Crystal record: CoPtNi (I4mm)

The starting structure is that of Ni (Fm-3m), with 1/3 of the Ni replaced by Co and 1/3 of the Ni replaced by Pt in one ordered arrangement.

How was it computed?
The geometry is from PBE (VASP, 500 eV cutoff) under symmetry constraints. Values from the machine-learned potential PET-OMat-S follow a separate relaxation.

Computing times, on virtual CPUs of a shared server
Method | k-points | One run
PBE (VASP) | 13×13×13 | 2.5 min on 1 CPU
r2SCAN (VASP) | 13×13×13 | 3.5 min on 6 CPUs
PET-OMat-S | n/a | under 1 s on 1 CPU
One run is the wall time to compute the 3-atom cell from scratch, at fixed geometry with those k-points, plus any analysis of its bands, orbitals and charges, which differs between methods.

The plasma energy is the unscreened one, from the bands' slopes on the Fermi surface, which was sampled on a fine grid of its own, and not on the k-mesh. It is not the plasmon's energy, which is shifted by transitions between bands. Among metals that have been measured, Drude fits to optical data mostly come within 10% of such values for simple and noble metals. They are up to about 40% lower for transition metals and their compounds, and lower still for strongly correlated ones. The mean over directions is a root mean square. Spin-orbit coupling can matter with Pt: in tests on metals with 5d elements, it lowered the plasma energy by 5% typically and 17% at most. Bulk CoPtNi was computed with parallel spins. At its relaxed geometry under PBE, the lower of two antiparallel starts ends about 25 meV per magnetic atom higher, and no other order was tried.

Where are the atoms?
The crystal is tetragonal (I4mm). Its primitive cell in extended XYZ format, in Å:
3
Lattice="0 -2.6632 0 -2.6632 0 0 1.3316 -1.3316 -5.3558" pbc="T T T"
Co -1.332 -1.332 -1.863
Ni 0 -2.663 -3.474
Pt 0 -2.663 -0.019

What does the calculation predict?
Property | PBE | PET-OMat-S
Formation energy (eV/atom) | −0.048 | −0.056
Spin moment per atom (μB) | 0.94 | n/a
Volume per atom (Å³) | 12.66 | 12.59
Drude plasma energy (mean over directions), in eV | 6.25 | n/a

It has no band gap in PBE, and the states at the Fermi level are mainly Co d and Ni d.

What is known of its stability?
At 0 K, PET-OMat-S finds no imaginary vibration in a supercell of 48 atoms.